Tetragonal Ag2AuTlTiTe4 from first principles

Ag2AuTlTiTe4 was derived from Ag3TlTiS4 (P-43m) by replacing 33.3% of the Ag by Au in an ordered pattern, then replacing S by Te.

The geometry is from HSE06 (our DFT code, 420 eV cutoff) under symmetry constraints. Values from r2SCAN (our DFT code), the machine-learned potential MACE-MPA-0 and mBEEF (VASP) follow a separate relaxation.

Computing times, on virtual CPUs of a shared AMD EPYC server
Method | k-points | One run
HSE06 (our DFT code) | 4×4×4 | 79 s on 4 CPUs
r2SCAN (our DFT code) | 4×4×4 | 64 s on 1 CPU
mBEEF (VASP) | 4×4×4 | not given
TPSS (VASP) | 4×4×4 | not given
HSE12 (our DFT code) | 3×3×3 | 62 s on 2 CPUs
MACE-MPA-0 | n/a | under 1 s on 1 CPU
One run is the wall time to compute the 9-atom cell from scratch, at fixed geometry with those k-points, plus any analysis of its bands, orbitals and charges, which differs between methods. Semilocal runs correct the energies, forces and stresses of HSE12 (our DFT code) for a coarse k-mesh, and a single run's time leaves them out.

A machine-learned potential finds that this structure, once disturbed, distorts and gains at least 22 meV per atom. Spin-orbit coupling is left out of the properties listed below, though the crystal holds Te and Tl. mBEEF is a meta-GGA that was fitted to molecules, solids and adsorption together. mBEEF typically makes a semiconductor's gap 0.5 eV too narrow.

Property | HSE06 | r2SCAN | MACE-MPA-0 | mBEEF
Band gap (eV) | 1.60 | 1.07 | n/a | 1.07
Formation energy (eV/atom) | −0.407 | −0.346 | −0.296 | −0.413
Volume per atom (Å³) | 33.84 | 33.35 | 34.87 | 32.75
Harmonic-mean electron mass (m_e) | n/a | 1.510 | n/a | 1.419
Highest TO phonon at Γ (cm⁻¹) | 270 | 267 | 230 | n/a

In HSE06 the gap is indirect.

At 0 K, HSE06 finds no imaginary vibration at the zone centre, though PBEsol in our DFT code finds almost no stiffness against one strain.

The crystal is tetragonal (P-42m). Its primitive cell in extended XYZ format, in Å:
9
Lattice="6.4655 0 0 0 6.8637 0 0 0 6.8637" pbc="T T T"
Te 1.748 1.906 1.906
Te 1.748 4.958 4.958
Te 4.718 4.958 1.906
Te 4.718 1.906 4.958
Ti 3.233 3.432 3.432
Au 0 3.432 3.432
Ag 3.233 0 3.432
Ag 3.233 3.432 0
Tl 0 0 0

Tl has 4 Te at 3.21 Å.